Relaxed structures: Sn4S6SeTe

Shear strain was applied to Sn4S6SeTe between [11-20] and [0001]. The strain is the decrease of the right angle between them, in hundredths of a radian. Only the atoms relaxed in the strained cells.

Sn4S6SeTe (R3m), relaxed in HSE06 (VASP):
{"group": "R3m", "cell": {"a": 7.644, "c": 17.97}, "sites": [["S", "9b", 0.0226, 0.5113, 0.1263], ["S", "9b", 0.1771, 0.3542, 0.9547], ["Se", "3a", 0, 0, 0.1195], ["Sn", "3a", 0, 0, 0.3736], ["Sn", "9b", 0.0025, 0.5013, 0.8742], ["Te", "3a", 0, 0, 0.6414]]}

Sn4S6SeTe (R3m), +1.8% shear strain between [11-20] and [0001], relaxed in HSE06 (VASP):
12
Lattice="3.8753 6.0239 2.2063 0.0539 5.9894 -4.4126 -3.7676 5.955 2.2063" pbc="T T T"
Sn 0.087 9.719 -2.223
S 0.037 5.176 -2.068
S -1.707 8.257 -1.034
S 1.856 8.26 -1.023
Se 0.038 2.148 0
Sn 0.06 6.712 0
Te 0.086 11.525 0
S -1.747 5.175 1.03
S 1.836 5.176 1.039
Sn -1.836 9.702 1.11
Sn 2.014 9.736 1.113
S 0.084 8.258 2.057

Sn4S6SeTe (R3m), +1.8% shear strain between [11-20] and [0001], relaxed in PBEsol (GPAW):
12
Lattice="3.8437 5.9745 2.1883 0.0534 5.9403 -4.3766 -3.7368 5.9062 2.1883" pbc="T T T"
Sn 0.087 9.639 -2.202
S 0.033 5.145 -2.094
S -1.728 8.175 -1.047
S 1.876 8.174 -1.033
Se 0.042 2.086 0
Sn 0.058 6.653 0
Te 0.082 11.49 -0.001
S -1.77 5.145 1.041
S 1.857 5.145 1.053
Sn -1.819 9.623 1.1
Sn 1.996 9.655 1.102
S 0.086 8.174 2.081

Sn4S6SeTe (R3m), +1.8% shear strain between [11-20] and [0001], relaxed in r2SCAN (VASP):
12
Lattice="3.8832 6.0445 2.2108 0.054 6.0099 -4.4216 -3.7752 5.9754 2.2108" pbc="T T T"
Sn 0.088 9.752 -2.228
S 0.036 5.196 -2.085
S -1.721 8.283 -1.043
S 1.871 8.285 -1.031
Se 0.04 2.141 0
Sn 0.059 6.736 0
Te 0.085 11.578 -0.001
S -1.762 5.195 1.037
S 1.851 5.197 1.048
Sn -1.84 9.736 1.113
Sn 2.019 9.768 1.115
S 0.085 8.284 2.074

Sn4S6SeTe (R3m), +3.6% shear strain between [11-20] and [0001], relaxed in HSE06 (VASP):
12
Lattice="3.9292 6.0583 2.2063 0.1077 5.9894 -4.4126 -3.7137 5.9206 2.2063" pbc="T T T"
Sn 0.174 9.718 -2.223
S 0.074 5.177 -2.068
S -1.632 8.256 -1.039
S 1.93 8.261 -1.017
Se 0.074 2.148 0
Sn 0.119 6.712 0.001
Te 0.172 11.525 -0.001
S -1.702 5.174 1.026
S 1.881 5.176 1.043
Sn -1.747 9.685 1.109
Sn 2.104 9.753 1.114
S 0.168 8.257 2.057

Sn4S6SeTe (R3m), +3.6% shear strain between [11-20] and [0001], relaxed in PBEsol (GPAW):
12
Lattice="3.8971 6.0086 2.1883 0.1068 5.9403 -4.3766 -3.6834 5.872 2.1883" pbc="T T T"
Sn 0.174 9.637 -2.203
S 0.066 5.147 -2.093
S -1.653 8.172 -1.053
S 1.955 8.175 -1.021
Se 0.084 2.086 0.004
Sn 0.118 6.653 0.002
Te 0.16 11.489 -0.01
S -1.727 5.146 1.033
S 1.902 5.144 1.057
Sn -1.731 9.607 1.098
Sn 2.083 9.674 1.105
S 0.172 8.176 2.082

Sn4S6SeTe (R3m), +3.6% shear strain between [11-20] and [0001], relaxed in r2SCAN (VASP):
12
Lattice="3.9371 6.079 2.2108 0.1079 6.0099 -4.4216 -3.7213 5.9409 2.2108" pbc="T T T"
Sn 0.175 9.751 -2.228
S 0.073 5.198 -2.085
S -1.646 8.281 -1.048
S 1.945 8.287 -1.025
Se 0.077 2.141 0
Sn 0.119 6.736 0.001
Te 0.172 11.577 -0.002
S -1.717 5.194 1.033
S 1.895 5.197 1.052
Sn -1.751 9.719 1.111
Sn 2.108 9.786 1.116
S 0.169 8.283 2.074

Sn4S6SeTe (R3m), +5.4% shear strain between [11-20] and [0001], relaxed in HSE06 (VASP):
12
Lattice="3.983 6.0927 2.2063 0.1616 5.9894 -4.4126 -3.6599 5.8862 2.2063" pbc="T T T"
Sn 0.261 9.717 -2.224
S 0.111 5.179 -2.068
S -1.557 8.254 -1.044
S 2.004 8.263 -1.011
Se 0.112 2.148 -0.001
Sn 0.179 6.712 0.001
Te 0.259 11.524 -0.002
S -1.657 5.173 1.021
S 1.926 5.176 1.048
Sn -1.658 9.668 1.108
Sn 2.193 9.771 1.115
S 0.251 8.256 2.057

Sn4S6SeTe (R3m), +5.4% shear strain between [11-20] and [0001], relaxed in PBEsol (GPAW):
12
Lattice="3.9505 6.0427 2.1883 0.1603 5.9403 -4.3766 -3.63 5.8379 2.1883" pbc="T T T"
Sn 0.26 9.637 -2.205
S 0.102 5.151 -2.093
S -1.58 8.174 -1.059
S 2.029 8.172 -1.016
Se 0.123 2.086 0.004
Sn 0.176 6.653 0.002
Te 0.246 11.488 -0.01
S -1.684 5.149 1.028
S 1.947 5.143 1.062
Sn -1.643 9.591 1.096
Sn 2.173 9.69 1.107
S 0.255 8.173 2.083

Sn4S6SeTe (R3m), +5.4% shear strain between [11-20] and [0001], relaxed in r2SCAN (VASP):
12
Lattice="3.9911 6.1135 2.2108 0.1619 6.0099 -4.4216 -3.6673 5.9063 2.2108" pbc="T T T"
Sn 0.262 9.75 -2.229
S 0.109 5.2 -2.084
S -1.572 8.279 -1.053
S 2.02 8.289 -1.018
Se 0.116 2.141 0
Sn 0.178 6.736 0.002
Te 0.258 11.577 -0.004
S -1.673 5.192 1.028
S 1.94 5.198 1.056
Sn -1.661 9.703 1.11
Sn 2.198 9.803 1.118
S 0.253 8.282 2.074
